Relaxed structures: C

In pure C, one C atom in 36 was replaced by B or N. All runs used one cell of 36 atoms, in which the atoms and the lattice relaxed.

C (P6/mmm), relaxed in r2SCAN+rVV10 (VASP):
{"group": "P6/mmm", "cell": {"a": 2.457, "c": 3.497}, "sites": [["C", "2c", "1/3", "2/3", 0]]}

C (P6/mmm), relaxed in rev-vdW-DF2 (VASP):
{"group": "P6/mmm", "cell": {"a": 2.465, "c": 3.487}, "sites": [["C", "2c", "1/3", "2/3", 0]]}

B substituting for C in C (P6/mmm), 1 in 36, spin-polarized, relaxed in r2SCAN+rVV10 (VASP):
{"group": "P-6m2", "cell": {"a": 7.405, "c": 6.995}, "sites": [["B", "1a", 0, 0, 0], ["C", "1b", 0, 0, 0.5], ["C", "1c", "1/3", "2/3", 0], ["C", "1d", "1/3", "2/3", 0.5], ["C", "1e", "2/3", "1/3", 0], ["C", "1f", "2/3", "1/3", 0.5], ["C", "3j", 0.111, 0.5555, 0], ["C", "3j", 0.1153, 0.2307, 0], ["C", "3j", 0.4443, 0.2221, 0], ["C", "3k", 0.111, 0.5555, 0.5], ["C", "3k", 0.1111, 0.2222, 0.5], ["C", "3k", 0.4444, 0.2222, 0.5], ["C", "6l", 0.0014, 0.3356, 0], ["C", "6m", 0, 0.3333, 0.5]]}

B substituting for C in C (P6/mmm), 1 in 36, spin-polarized, relaxed in rev-vdW-DF2 (VASP):
{"group": "P-6m2", "cell": {"a": 7.43, "c": 6.966}, "sites": [["B", "1c", "1/3", "2/3", 0], ["C", "1a", 0, 0, 0], ["C", "1b", 0, 0, 0.5], ["C", "1d", "1/3", "2/3", 0.5], ["C", "1e", "2/3", "1/3", 0], ["C", "1f", "2/3", "1/3", 0.5], ["C", "3j", 0.1026, 0.5513, 0], ["C", "3j", 0.1112, 0.2224, 0], ["C", "3j", 0.4444, 0.2222, 0], ["C", "3k", 0.1111, 0.5555, 0.5], ["C", "3k", 0.1112, 0.2223, 0.5], ["C", "3k", 0.4444, 0.2222, 0.5], ["C", "6l", 0.3346, 0.0023, 0], ["C", "6m", 0, 0.3334, 0.5]]}

N substituting for C in C (P6/mmm), 1 in 36, spin-polarized, relaxed in r2SCAN+rVV10 (VASP):
{"group": "P-6m2", "cell": {"a": 7.359, "c": 6.922}, "sites": [["C", "1a", 0, 0, 0], ["C", "1b", 0, 0, 0.5], ["C", "1d", "1/3", "2/3", 0.5], ["C", "1e", "2/3", "1/3", 0], ["C", "1f", "2/3", "1/3", 0.5], ["C", "3j", 0.111, 0.2221, 0], ["C", "3j", 0.1122, 0.5561, 0], ["C", "3j", 0.445, 0.2225, 0], ["C", "3k", 0.111, 0.5555, 0.5], ["C", "3k", 0.1111, 0.2222, 0.5], ["C", "3k", 0.4445, 0.2223, 0.5], ["C", "6l", 0.0013, 0.3342, 0], ["C", "6m", 0.3333, 0.0001, 0.5], ["N", "1c", "1/3", "2/3", 0]]}

N substituting for C in C (P6/mmm), 1 in 36, spin-polarized, relaxed in rev-vdW-DF2 (VASP):
{"group": "P-6m2", "cell": {"a": 7.383, "c": 6.902}, "sites": [["C", "1a", 0, 0, 0], ["C", "1b", 0, 0, 0.5], ["C", "1d", "1/3", "2/3", 0.5], ["C", "1e", "2/3", "1/3", 0], ["C", "1f", "2/3", "1/3", 0.5], ["C", "3j", 0.111, 0.2221, 0], ["C", "3j", 0.1124, 0.5562, 0], ["C", "3j", 0.4449, 0.2225, 0], ["C", "3k", 0.111, 0.5555, 0.5], ["C", "3k", 0.1111, 0.2222, 0.5], ["C", "3k", 0.4445, 0.2223, 0.5], ["C", "6l", 0.0013, 0.3342, 0], ["C", "6m", 0.3333, 0.0001, 0.5], ["N", "1c", "1/3", "2/3", 0]]}
